Crystal record: CsGeI2Br (C2)

CsGeI2Br was modelled from CsPbI2Br (P21/m) by replacing Pb by Ge, then rearranging the Br and I atoms into a pattern of space group C2.

We optimised the atoms and lattice with plane-wave PBE in VASP, keeping the symmetry. We then ran the hybrid HSE06@PBE (GPAW) on the result. For comparison we relaxed it with the machine-learned potential PET-OMat-S.

Computing times, on virtual CPUs of a shared server
Method | k-points | One run
PBE (VASP) | 4×4×4 | not given
SCAN (VASP) | 4×4×4 | not given
HSE06@PBE (GPAW) | 2×2×2 | 3.7 min on 2 CPUs
PET-OMat-S | n/a | under 1 s on 1 CPU
One run is the wall time to compute the 10-atom cell from scratch, at fixed geometry with those k-points, plus any analysis of its bands, orbitals and charges, which differs between methods.

A machine-learned potential finds that this structure, once disturbed, distorts and gains at least 42 meV per atom. The HSE06@PBE k-mesh misses a band edge, which was reached by a step of 0.10 eV along the PBE bands. Spin-orbit coupling is left out of the properties listed below, though the crystal holds I. The formation energy's elemental references include the Br2 molecule and the I2 molecule. In PBE, the valence edge lies off the points of symmetry and was only roughly located, which at times puts the hole mass 10% or more off.

The crystal is monoclinic (C2). Its primitive cell in POSCAR format:
CsGeI2Br
1.0
-4.4114 5.7451 0
-4.3888 -5.7268 0
-4.4001 0.0092 8.0698
Br I Cs Ge
2 4 2 2
Direct
0.9972 0.4972 0.0056
0.8781 0.8781 0.2437
0.4967 0.9967 0.0065
0.3676 0.3676 0.2648
0.6304 0.6304 0.7392
0.1288 0.1288 0.7425
0.7606 0.2606 0.4787
0.2457 0.7457 0.5086
0.7591 0.7471 0.0052
0.2357 0.2477 0.0052

Band gap (eV): PBE gives 1.50, HSE06@PBE gives 2.12
Formation energy (eV/atom): PBE gives −0.982, PET-OMat-S gives −1.004
Volume per atom (Å³): PBE gives 40.73, PET-OMat-S gives 40.88
Harmonic-mean hole mass (m_e): PBE gives 0.36

In PBE the gap is indirect; the valence edge is mainly I p, Ge s and Br p; the conduction edge is mainly Ge p.

At 0 K, PET-OMat-S finds it unstable, with imaginary vibration at the zone centre (down to 113i cm⁻¹). In PBE another ordering, of space group Pmmm, lies 8 meV/atom lower.